Trigonal Sn6C5Ge from first principles

This crystal was built from Si6C5Ge (R3; itself made from SiC by substitution) by replacing Si by Sn.

PBEsol: plane-wave DFT (GPAW), gave the structure
HSE06@PBE: hybrid DFT (GPAW), at the PBEsol geometry
PET-MAD-S 1.6: machine-learned potential, relaxed for itself
r2SCAN+rVV10: meta-GGA DFT (VASP), at the PBEsol geometry

Computing times, on virtual CPUs of a shared server
Method | k-points | One run
PBEsol (GPAW) | 7×7×7 | 3.5 min on 8 CPUs
r2SCAN+rVV10 (VASP) | 7×7×7 | not given
HSE06@PBE (GPAW) | 4×4×4 | 7.3 min on 8 CPUs
PET-MAD-S 1.6 | n/a | under 1 s on 1 CPU
One run is the wall time to compute the 12-atom cell from scratch, at fixed geometry with those k-points, plus any analysis of its bands, orbitals and charges, which differs between methods.

The formation energy's elemental references include diamond-cubic C.

{"space_group": "R3 (No. 146, hexagonal axes)", "abc_angstrom": [6.36, 6.36, 18.056], "angles": [90, 90, 120], "sites": [["C", "3a", 0, 0, 0.9531], ["C", "9b", 0.3218, 0.3248, 0.125], ["C", "3a", 0, 0, 0.2949], ["Sn", "3a", 0, 0, 0.8283], ["Sn", "9b", 0.2898, 0.3268, 0.0031], ["Sn", "3a", 0, 0, 0.1715], ["Sn", "3a", 0, 0, 0.4901], ["Ge", "3a", 0, 0, 0.6278]]}

Property | Method and value
Band gap (eV) | PBEsol gives 0.14, HSE06@PBE gives 0.78, r2SCAN+rVV10 gives 0.36
Formation energy (eV/atom) | PBEsol gives 0.754, PET-MAD-S 1.6 gives 0.755
Volume per atom (Å³) | PBEsol gives 17.57, PET-MAD-S 1.6 gives 17.80
Bulk modulus (GPa) | PET-MAD-S 1.6 gives 109

The PBEsol gap is so narrow that the bands may be crossed or inverted.

At 0 K, PET-MAD-S 1.6 finds no imaginary vibration at the zone centre. In PBEsol it is unstable against its elements.